Relaxed structures: TaSbO5

In TaSbO5, one Sb atom in 4 was replaced by V, Sn or W. All runs used one cell of 28 atoms, in which the atoms and the lattice relaxed.

V substituting for Sb in TaSbO5 (Pm), 1 in 4, relaxed in PBE (VASP):
28
Lattice="0 -7.6849 0 5.7627 -3.8425 -3.6463 2.1838 3.8425 7.4134" pbc="T T T"
Ta 4.68 -3.842 -2.376
Ta 4.746 -7.685 -2.325
O 4.678 -9.589 -2.204
O 4.678 -5.781 -2.204
O 2.882 -3.842 -1.74
O 5.873 -7.685 -0.655
O 5.852 -3.842 -0.646
O 0.983 0 0.621
O 1.053 -3.842 0.704
Ta 5.799 -3.842 1.349
Ta 5.783 -7.685 1.409
O 5.923 -5.76 1.354
O 5.923 -1.925 1.354
O 3.933 -7.685 1.703
O 4.006 -3.842 1.883
Sb 2.069 0 2.329
O 2.198 -5.761 2.352
O 2.198 -1.924 2.352
Sb 2.127 -3.842 2.465
O 6.941 -3.842 3.08
O 6.623 0 3.153
O 2.208 0 4.377
O 2.216 -3.842 4.482
O 4.977 -3.842 5.52
V 3.332 -3.842 6.029
O 3.188 -2.033 6.131
Sb 3.192 0 6.108
O 3.188 2.033 6.131

W substituting for Sb in TaSbO5 (Pm), 1 in 4, relaxed in PBE (VASP):
28
Lattice="0 -7.7578 0 5.7928 -3.8789 -3.7248 2.1526 3.8789 7.5077" pbc="T T T"
O 4.677 -9.688 -2.446
Ta 4.751 -7.758 -2.364
O 4.677 -5.828 -2.446
Ta 4.676 -3.879 -2.392
O 2.852 -7.758 -1.793
O 2.871 -3.879 -1.808
O 5.781 -7.758 -0.687
O 5.766 -3.879 -0.704
O 1.005 0 0.642
O 1.024 -3.879 0.699
O 5.942 -5.82 1.282
Ta 5.82 -3.879 1.325
O 5.942 -1.938 1.282
Ta 5.824 -7.758 1.385
O 4.038 -7.758 1.883
O 4.055 -3.879 1.902
O 2.129 -5.819 2.389
Sb 2.138 -3.879 2.449
O 2.129 -1.938 2.389
Sb 2.12 0 2.426
O 6.847 -7.758 3.095
O 6.908 -3.879 3.066
O 2.214 -3.879 4.547
O 2.191 0 4.47
W 3.209 -3.879 6.204
O 3.181 -1.998 6.223
Sb 3.135 0 6.213
O 3.181 1.998 6.223
